Relaxed structures: YInGa4N6

Biaxial strain was applied to YInGa4N6 in the (010) plane. Positive strain is tensile. Indices refer to the conventional cell of the ordered crystal (Cm). On the hexagonal axes of the simpler crystal in which Ga and In aren't told apart, (010) is of the type {10-10}. The atoms and the rest of the lattice relaxed, so that the only stress is the imposed one.

YInGa4N6 (Cm), +1.2% biaxial strain in the (010) plane, relaxed in PBE (VASP):
{"group": "Cm", "cell": {"a": 5.932, "b": 10.084, "c": 5.419, "beta": 90.07}, "sites": [["Ga", "4b", 0.1609, 0.1731, 0.9945], ["Ga", "4b", 0.337, 0.3297, 0.4899], ["In", "2a", 0.1788, 0.5, 0.9895], ["N", "2a", 0.2018, 0.5, 0.3959], ["N", "2a", 0.3098, 0, 0.9088], ["N", "4b", 0.1454, 0.1868, 0.359], ["N", "4b", 0.3482, 0.3196, 0.8582], ["Y", "2a", 0.3264, 0, 0.4789]]}

YInGa4N6 (Cm), +2.4% biaxial strain in the (010) plane, relaxed in PBE (VASP):
{"group": "Cm", "cell": {"a": 6.002, "b": 9.997, "c": 5.483, "beta": 90.07}, "sites": [["Ga", "4b", 0.1605, 0.1728, 0.995], ["Ga", "4b", 0.3374, 0.3299, 0.49], ["In", "2a", 0.1777, 0.5, 0.9912], ["N", "2a", 0.2001, 0.5, 0.3944], ["N", "2a", 0.3112, 0, 0.9076], ["N", "4b", 0.144, 0.1862, 0.3582], ["N", "4b", 0.3494, 0.3195, 0.8573], ["Y", "2a", 0.3282, 0, 0.4817]]}

YInGa4N6 (Cm), +3.6% biaxial strain in the (010) plane, relaxed in PBE (VASP):
{"group": "Cm", "cell": {"a": 6.073, "b": 9.92, "c": 5.547, "beta": 90.07}, "sites": [["Ga", "4b", 0.1602, 0.1725, 0.9954], ["Ga", "4b", 0.3377, 0.33, 0.4901], ["In", "2a", 0.1768, 0.5, 0.9929], ["N", "2a", 0.1984, 0.5, 0.393], ["N", "2a", 0.3124, 0, 0.9063], ["N", "4b", 0.1429, 0.1855, 0.3576], ["N", "4b", 0.3504, 0.3195, 0.8566], ["Y", "2a", 0.3299, 0, 0.4846]]}

YInGa4N6 (Cm), +3.6% biaxial strain in the (010) plane, other dimensions held, relaxed in PBE (VASP):
{"group": "Cm", "cell": {"a": 6.073, "b": 10.181, "c": 5.547, "beta": 90.07}, "sites": [["Ga", "4b", 0.1607, 0.1728, 0.995], ["Ga", "4b", 0.3371, 0.33, 0.4894], ["In", "2a", 0.1783, 0.5, 0.9912], ["N", "2a", 0.2, 0.5, 0.3945], ["N", "2a", 0.3103, 0, 0.9063], ["N", "4b", 0.1455, 0.1856, 0.3589], ["N", "4b", 0.3484, 0.3198, 0.8578], ["Y", "2a", 0.3279, 0, 0.4818]]}
